Relaxed structures: Ti3Mn2

In Ti3Mn2, one Mn atom in 16 (site 1 of 2) was replaced by Ni, Cd or Re. All runs used one cell of 40 atoms, in which the atoms and the lattice relaxed.

Ti3Mn2 (P4/mmm), spin-polarized, relaxed in PBEsol:
{"group": "P4/mmm", "cell": {"a": 2.96, "c": 15.422}, "sites": [["Mn", "2h", 0.5, 0.5, 0.095], ["Mn", "2h", 0.5, 0.5, 0.2886], ["Ti", "1a", 0, 0, 0], ["Ti", "1d", 0.5, 0.5, 0.5], ["Ti", "2g", 0, 0, 0.1903], ["Ti", "2g", 0, 0, 0.376]]}

Ti3Mn2 (P4/mmm), spin-polarized, relaxed in r2SCAN (doubtful):
{"group": "P4/mmm", "cell": {"a": 3.021, "c": 15.756}, "sites": [["Mn", "2h", 0.5, 0.5, 0.0955], ["Mn", "2h", 0.5, 0.5, 0.2882], ["Ti", "1a", 0, 0, 0], ["Ti", "1d", 0.5, 0.5, 0.5], ["Ti", "2g", 0, 0, 0.1943], ["Ti", "2g", 0, 0, 0.3786]]}

Ni substituting for Mn (site 1 of 2) in Ti3Mn2 (P4/mmm), 1 in 16, spin-polarized, relaxed in PBEsol:
{"group": "I4mm", "cell": {"a": 5.92, "c": 30.824}, "sites": [["Mn", "2a", 0, 0, 0.1053], ["Mn", "2a", 0, 0, 0.2025], ["Mn", "2a", 0, 0, 0.3938], ["Mn", "2a", 0, 0, 0.6059], ["Mn", "2a", 0, 0, 0.7024], ["Mn", "2a", 0, 0, 0.7976], ["Mn", "2a", 0, 0, 0.894], ["Mn", "4b", 0, 0.5, 0.1058], ["Mn", "4b", 0, 0.5, 0.2028], ["Mn", "4b", 0, 0.5, 0.2976], ["Mn", "4b", 0, 0.5, 0.3939], ["Ni", "2a", 0, 0, 0.2976], ["Ti", "2a", 0, 0, 0.5], ["Ti", "2a", 0, 0, 0.9999], ["Ti", "4b", 0, 0.5, 0.4997], ["Ti", "8c", 0.2472, 0.2472, 0.8455], ["Ti", "8c", 0.2473, 0.2473, 0.7497], ["Ti", "8c", 0.2493, 0.2493, 0.4381], ["Ti", "8c", 0.2497, 0.2497, 0.155], ["Ti", "8c", 0.2498, 0.2498, 0.0621]]}

Ni substituting for Mn (site 1 of 2) in Ti3Mn2 (P4/mmm), 1 in 16, spin-polarized, relaxed in r2SCAN (doubtful):
{"group": "I4mm", "cell": {"a": 6.03, "c": 31.524}, "sites": [["Mn", "2a", 0, 0, 0.1067], ["Mn", "2a", 0, 0, 0.2021], ["Mn", "2a", 0, 0, 0.3937], ["Mn", "2a", 0, 0, 0.6066], ["Mn", "2a", 0, 0, 0.7029], ["Mn", "2a", 0, 0, 0.7976], ["Mn", "2a", 0, 0, 0.8926], ["Mn", "4b", 0, 0.5, 0.1071], ["Mn", "4b", 0, 0.5, 0.2035], ["Mn", "4b", 0, 0.5, 0.2972], ["Mn", "4b", 0, 0.5, 0.3925], ["Ni", "2a", 0, 0, 0.2982], ["Ti", "2a", 0, 0, 0], ["Ti", "2a", 0, 0, 0.4998], ["Ti", "4b", 0, 0.5, 0.4996], ["Ti", "8c", 0.2482, 0.2482, 0.4383], ["Ti", "8c", 0.2488, 0.2488, 0.7504], ["Ti", "8c", 0.2489, 0.2489, 0.8466], ["Ti", "8c", 0.2496, 0.2496, 0.561], ["Ti", "8c", 0.2499, 0.2499, 0.6538]]}

Cd substituting for Mn (site 1 of 2) in Ti3Mn2 (P4/mmm), 1 in 16, spin-polarized, relaxed in PBEsol:
{"group": "I4mm", "cell": {"a": 5.961, "c": 30.94}, "sites": [["Cd", "2a", 0, 0, 0.2975], ["Mn", "2a", 0, 0, 0.1045], ["Mn", "2a", 0, 0, 0.2011], ["Mn", "2a", 0, 0, 0.3954], ["Mn", "2a", 0, 0, 0.6048], ["Mn", "2a", 0, 0, 0.7008], ["Mn", "2a", 0, 0, 0.7978], ["Mn", "2a", 0, 0, 0.8957], ["Mn", "4b", 0, 0.5, 0.1049], ["Mn", "4b", 0, 0.5, 0.2016], ["Mn", "4b", 0, 0.5, 0.2977], ["Mn", "4b", 0, 0.5, 0.3953], ["Ti", "2a", 0, 0, 0.0005], ["Ti", "2a", 0, 0, 0.5005], ["Ti", "4b", 0, 0.5, 0.0001], ["Ti", "8c", 0.2394, 0.2394, 0.7475], ["Ti", "8c", 0.2397, 0.2397, 0.8479], ["Ti", "8c", 0.2479, 0.2479, 0.4395], ["Ti", "8c", 0.2491, 0.2491, 0.1539], ["Ti", "8c", 0.2499, 0.2499, 0.0618]]}

Cd substituting for Mn (site 1 of 2) in Ti3Mn2 (P4/mmm), 1 in 16, spin-polarized, relaxed in r2SCAN (doubtful):
{"group": "I4mm", "cell": {"a": 6.185, "c": 31.509}, "sites": [["Cd", "2a", 0, 0, 0.2981], ["Mn", "2a", 0, 0, 0.1056], ["Mn", "2a", 0, 0, 0.1986], ["Mn", "2a", 0, 0, 0.3985], ["Mn", "2a", 0, 0, 0.6044], ["Mn", "2a", 0, 0, 0.7009], ["Mn", "2a", 0, 0, 0.7981], ["Mn", "2a", 0, 0, 0.8959], ["Mn", "4b", 0, 0.5, 0.1053], ["Mn", "4b", 0, 0.5, 0.2014], ["Mn", "4b", 0, 0.5, 0.2978], ["Mn", "4b", 0, 0.5, 0.3944], ["Ti", "2a", 0, 0, 0.0025], ["Ti", "2a", 0, 0, 0.4978], ["Ti", "4b", 0, 0.5, 0.0006], ["Ti", "8c", 0.2358, 0.2358, 0.7466], ["Ti", "8c", 0.2366, 0.2366, 0.8497], ["Ti", "8c", 0.2377, 0.2377, 0.5591], ["Ti", "8c", 0.2396, 0.2396, 0.9422], ["Ti", "8c", 0.2415, 0.2415, 0.6525]]}

Re substituting for Mn (site 1 of 2) in Ti3Mn2 (P4/mmm), 1 in 16, spin-polarized, relaxed in PBEsol:
{"group": "I4mm", "cell": {"a": 5.935, "c": 30.875}, "sites": [["Mn", "2a", 0, 0, 0.1055], ["Mn", "2a", 0, 0, 0.2017], ["Mn", "2a", 0, 0, 0.3951], ["Mn", "2a", 0, 0, 0.6054], ["Mn", "2a", 0, 0, 0.7015], ["Mn", "2a", 0, 0, 0.7975], ["Mn", "2a", 0, 0, 0.8951], ["Mn", "4b", 0, 0.5, 0.1053], ["Mn", "4b", 0, 0.5, 0.2019], ["Mn", "4b", 0, 0.5, 0.2974], ["Mn", "4b", 0, 0.5, 0.3949], ["Re", "2a", 0, 0, 0.2976], ["Ti", "2a", 0, 0, 0.0001], ["Ti", "2a", 0, 0, 0.5002], ["Ti", "4b", 0, 0.5, 0.0003], ["Ti", "8c", 0.2466, 0.2466, 0.8459], ["Ti", "8c", 0.2468, 0.2468, 0.749], ["Ti", "8c", 0.2497, 0.2497, 0.4386], ["Ti", "8c", 0.2499, 0.2499, 0.1546], ["Ti", "8c", 0.25, 0.25, 0.562]]}

Re substituting for Mn (site 1 of 2) in Ti3Mn2 (P4/mmm), 1 in 16, spin-polarized, relaxed in r2SCAN (doubtful):
{"group": "I4mm", "cell": {"a": 6.072, "c": 31.653}, "sites": [["Mn", "2a", 0, 0, 0.1067], ["Mn", "2a", 0, 0, 0.2], ["Mn", "2a", 0, 0, 0.3956], ["Mn", "2a", 0, 0, 0.6056], ["Mn", "2a", 0, 0, 0.702], ["Mn", "2a", 0, 0, 0.798], ["Mn", "2a", 0, 0, 0.8943], ["Mn", "4b", 0, 0.5, 0.106], ["Mn", "4b", 0, 0.5, 0.2021], ["Mn", "4b", 0, 0.5, 0.2977], ["Mn", "4b", 0, 0.5, 0.3939], ["Re", "2a", 0, 0, 0.298], ["Ti", "2a", 0, 0, 0.0001], ["Ti", "2a", 0, 0, 0.4998], ["Ti", "4b", 0, 0.5, 0.0004], ["Ti", "8c", 0.2469, 0.2469, 0.5605], ["Ti", "8c", 0.2476, 0.2476, 0.6525], ["Ti", "8c", 0.249, 0.249, 0.3478], ["Ti", "8c", 0.2495, 0.2495, 0.4397], ["Ti", "8c", 0.2496, 0.2496, 0.2494]]}
